Relaxed structures: PbO

A uniaxial stress strained PbO along [010]. Positive strain is tensile. The atoms and the rest of the lattice relaxed, so that the only stress is the imposed one.

PbO (Pbcm), relaxed in optB88-vdW (SIESTA):
{"group": "Pbcm", "cell": {"a": 5.958, "b": 5.396, "c": 4.945}, "sites": [["O", "4d", 0.1495, 0.5679, 0.25], ["Pb", "4d", 0.2321, 0.505, 0.75]]}

PbO (Pbcm), -1% uniaxial strain along [010], relaxed in r2SCAN+rVV10 (VASP):
{"group": "Pbcm", "cell": {"a": 5.927, "b": 5.447, "c": 4.735}, "sites": [["O", "4d", 0.1349, 0.589, 0.25], ["Pb", "4d", 0.2309, 0.5088, 0.75]]}

PbO (Pbcm), -1% uniaxial strain along [010], relaxed in rev-vdW-DF2 (VASP):
{"group": "Pbcm", "cell": {"a": 5.947, "b": 5.475, "c": 4.798}, "sites": [["O", "4d", 0.139, 0.5859, 0.25], ["Pb", "4d", 0.2305, 0.5085, 0.75]]}

PbO (Pbcm), -1% uniaxial strain along [010], relaxed in optB88-vdW (SIESTA):
{"group": "Pbcm", "cell": {"a": 5.974, "b": 5.334, "c": 4.963}, "sites": [["O", "4d", 0.1495, 0.5623, 0.25], ["Pb", "4d", 0.232, 0.5039, 0.75]]}

PbO (Pbcm), +1% uniaxial strain along [010], relaxed in r2SCAN+rVV10 (VASP):
{"group": "Pbcm", "cell": {"a": 5.914, "b": 5.557, "c": 4.709}, "sites": [["O", "4d", 0.1338, 0.5941, 0.25], ["Pb", "4d", 0.2307, 0.5115, 0.75]]}

PbO (Pbcm), +1% uniaxial strain along [010], relaxed in rev-vdW-DF2 (VASP):
{"group": "Pbcm", "cell": {"a": 5.936, "b": 5.585, "c": 4.771}, "sites": [["O", "4d", 0.1378, 0.5914, 0.25], ["Pb", "4d", 0.2302, 0.5112, 0.75]]}

PbO (Pbcm), +1% uniaxial strain along [010], relaxed in optB88-vdW (SIESTA):
{"group": "Pbcm", "cell": {"a": 5.954, "b": 5.442, "c": 4.929}, "sites": [["O", "4d", 0.1492, 0.5714, 0.25], ["Pb", "4d", 0.232, 0.5058, 0.75]]}

PbO (Pbcm), +2% uniaxial strain along [010], relaxed in r2SCAN+rVV10 (VASP):
{"group": "Pbcm", "cell": {"a": 5.911, "b": 5.612, "c": 4.696}, "sites": [["O", "4d", 0.133, 0.5964, 0.25], ["Pb", "4d", 0.2305, 0.513, 0.75]]}

PbO (Pbcm), +2% uniaxial strain along [010], relaxed in rev-vdW-DF2 (VASP):
{"group": "Pbcm", "cell": {"a": 5.932, "b": 5.641, "c": 4.759}, "sites": [["O", "4d", 0.1371, 0.5938, 0.25], ["Pb", "4d", 0.23, 0.5126, 0.75]]}

PbO (Pbcm), +2% uniaxial strain along [010], relaxed in optB88-vdW (SIESTA):
{"group": "Pbcm", "cell": {"a": 5.947, "b": 5.495, "c": 4.914}, "sites": [["O", "4d", 0.1487, 0.5754, 0.25], ["Pb", "4d", 0.2319, 0.507, 0.75]]}

PbO (Pbcm), +2% uniaxial strain along [010], other dimensions held, relaxed in r2SCAN+rVV10 (VASP):
{"group": "Pbcm", "cell": {"a": 5.921, "b": 5.612, "c": 4.721}, "sites": [["O", "4d", 0.1331, 0.5957, 0.25], ["Pb", "4d", 0.2296, 0.5136, 0.75]]}

PbO (Pbcm), +2% uniaxial strain along [010], other dimensions held, relaxed in rev-vdW-DF2 (VASP):
{"group": "Pbcm", "cell": {"a": 5.942, "b": 5.641, "c": 4.784}, "sites": [["O", "4d", 0.1372, 0.593, 0.25], ["Pb", "4d", 0.2292, 0.5134, 0.75]]}

PbO (Pbcm), +2% uniaxial strain along [010], other dimensions held, relaxed in optB88-vdW (SIESTA):
{"group": "Pbcm", "cell": {"a": 5.961, "b": 5.495, "c": 4.948}, "sites": [["O", "4d", 0.1489, 0.574, 0.25], ["Pb", "4d", 0.2308, 0.5079, 0.75]]}
